Computed properties of Cu3Au3Sn2 (R-3m)

This crystal was derived from Co3Au3Sn2 (R-3m; itself made from Ni3Sn by substitution) by replacing Co by Cu.

We optimised the atoms and lattice with plane-wave PBEsol in VASP, keeping the symmetry. For comparison we relaxed it with PBE (our DFT code).

Computing times, on virtual CPUs of a shared Intel Xeon (Granite Rapids) server
Method | k-points | One run
PBEsol (VASP) | 11×11×11 | not given
PBE (our DFT code) | 11×11×11 | 79 s on 2 CPUs
r2SCAN+rVV10 (our DFT code) | 11×11×11 | 3.2 min on 2 CPUs
One run is the wall time to compute the 8-atom cell from scratch, at fixed geometry with those k-points, plus any analysis of its bands, orbitals and charges, which differs between methods.

The cell's proportions changed by 31% as it relaxed. A machine-learned potential finds that this structure, once disturbed, distorts and gains at least 79 meV per atom. The density of states is a broadened average over interpolated bands, and can be 20% or more from the value at the Fermi level itself.

The crystal is trigonal (R-3m). Its primitive cell in fractional coordinates:
a, b, c = 4.524, 4.524, 7.895 Å; α, β, γ = 106.65°, 106.65°, 60°
Cu 0 0 0
Cu 0.624 0.624 0.8719
Cu 0.376 0.376 0.1281
Sn 0.259 0.259 0.7771
Sn 0.741 0.741 0.2229
Au 0.5 0.5 0.5
Au 0.118 0.118 0.354
Au 0.882 0.882 0.646

Method | Formation energy (eV/atom) | Volume per atom (Å³) | Density of states at E_F (states/eV per atom)
PBEsol | 0.035 | 16.51 | 0.26
PBE | 0.055 | 17.49 | 0.27

It has no band gap in PBEsol. The machine-learned potential MACE-MPA-0 has no result, as it relaxes the parent to another structure.

In PBEsol it is unstable against its elements.